Relaxed structures: Au2Cu3

In Au2Cu3, every Au atom was replaced by Rh or Ag. Each began in the structure of Au2Cu3, and the atoms and the lattice relaxed within its symmetry.

Au2Cu3 (R-3m), relaxed in optB88-vdW (VASP):
{"group": "R-3m", "cell": {"a": 4.951, "c": 10.894}, "sites": [["Au", "6c", 0, 0, 0.3731], ["Cu", "9d", 0, 0.5, 0.5]]}

Au2Cu3 (R-3m), relaxed in LAK (VASP):
{"group": "R-3m", "cell": {"a": 5.043, "c": 10.969}, "sites": [["Au", "6c", 0, 0, 0.3724], ["Cu", "9d", 0, 0.5, 0.5]]}

Au2Cu3 (R-3m), relaxed in LDA (SIESTA):
{"group": "R-3m", "cell": {"a": 4.788, "c": 10.689}, "sites": [["Au", "6c", 0, 0, 0.3734], ["Cu", "9d", 0, 0.5, 0.5]]}

Rh2Cu3 (R-3m), spin-polarized, unstable to distortion according to a learned potential, relaxed in r2SCAN (our DFT code):
{"group": "R-3m", "cell": {"a": 4.72, "c": 10.421}, "sites": [["Cu", "9d", 0, 0.5, 0.5], ["Rh", "6c", 0, 0, 0.3758]]}

Rh2Cu3 (R-3m), spin-polarized, unstable to distortion according to a learned potential, relaxed in PBEsol (our DFT code):
{"group": "R-3m", "cell": {"a": 4.701, "c": 10.325}, "sites": [["Cu", "9d", 0, 0.5, 0.5], ["Rh", "6c", 0, 0, 0.376]]}

Rh2Cu3 (R-3m), spin-polarized, unstable to distortion according to a learned potential, relaxed in optB88-vdW (VASP):
{"group": "R-3m", "cell": {"a": 4.776, "c": 10.481}, "sites": [["Cu", "9d", 0, 0.5, 0.5], ["Rh", "6c", 0, 0, 0.376]]}

Rh2Cu3 (R-3m), spin-polarized, unstable to distortion according to a learned potential, relaxed in LAK (VASP):
{"group": "R-3m", "cell": {"a": 4.828, "c": 10.669}, "sites": [["Cu", "9d", 0, 0.5, 0.5], ["Rh", "6c", 0, 0, 0.3763]]}

Rh2Cu3 (R-3m), spin-polarized, unstable to distortion according to a learned potential, relaxed in LDA (SIESTA) (doubtful):
{"group": "R-3m", "cell": {"a": 4.664, "c": 10.185}, "sites": [["Cu", "9d", 0, 0.5, 0.5], ["Rh", "6c", 0, 0, 0.3755]]}

Ag2Cu3 (R-3m), relaxed in r2SCAN (our DFT code):
{"group": "R-3m", "cell": {"a": 4.856, "c": 10.957}, "sites": [["Ag", "6c", 0, 0, 0.3744], ["Cu", "9d", 0, 0.5, 0.5]]}

Ag2Cu3 (R-3m), relaxed in PBEsol (our DFT code):
{"group": "R-3m", "cell": {"a": 4.827, "c": 10.832}, "sites": [["Ag", "6c", 0, 0, 0.3745], ["Cu", "9d", 0, 0.5, 0.5]]}

Ag2Cu3 (R-3m), relaxed in optB88-vdW (VASP):
{"group": "R-3m", "cell": {"a": 4.915, "c": 11.039}, "sites": [["Ag", "6c", 0, 0, 0.3743], ["Cu", "9d", 0, 0.5, 0.5]]}

Ag2Cu3 (R-3m), relaxed in LAK (VASP):
{"group": "R-3m", "cell": {"a": 4.995, "c": 11.364}, "sites": [["Ag", "6c", 0, 0, 0.3742], ["Cu", "9d", 0, 0.5, 0.5]]}

Ag2Cu3 (R-3m), relaxed in LDA (SIESTA):
{"group": "R-3m", "cell": {"a": 4.76, "c": 10.7}, "sites": [["Ag", "6c", 0, 0, 0.3744], ["Cu", "9d", 0, 0.5, 0.5]]}

Rh2Cu3 (R-3m), held on the lattice of Au2Cu3, spin-polarized, relaxed in r2SCAN (our DFT code):
{"group": "R-3m", "cell": {"a": 4.887, "c": 10.786}, "sites": [["Cu", "9d", 0, 0.5, 0.5], ["Rh", "6c", 0, 0, 0.3772]]}

Rh2Cu3 (R-3m), held on the lattice of Au2Cu3, spin-polarized, relaxed in PBEsol (our DFT code):
{"group": "R-3m", "cell": {"a": 4.853, "c": 10.725}, "sites": [["Cu", "9d", 0, 0.5, 0.5], ["Rh", "6c", 0, 0, 0.377]]}

Rh2Cu3 (R-3m), held on the lattice of Au2Cu3, spin-polarized, relaxed in optB88-vdW (VASP):
{"group": "R-3m", "cell": {"a": 4.951, "c": 10.895}, "sites": [["Cu", "9d", 0, 0.5, 0.5], ["Rh", "6c", 0, 0, 0.3771]]}

Rh2Cu3 (R-3m), held on the lattice of Au2Cu3, spin-polarized, relaxed in LAK (VASP):
{"group": "R-3m", "cell": {"a": 5.044, "c": 10.969}, "sites": [["Cu", "9d", 0, 0.5, 0.5], ["Rh", "6c", 0, 0, 0.3786]]}

Rh2Cu3 (R-3m), held on the lattice of Au2Cu3, spin-polarized, relaxed in LDA (SIESTA):
{"group": "R-3m", "cell": {"a": 4.788, "c": 10.689}, "sites": [["Cu", "9d", 0, 0.5, 0.5], ["Rh", "6c", 0, 0, 0.3765]]}
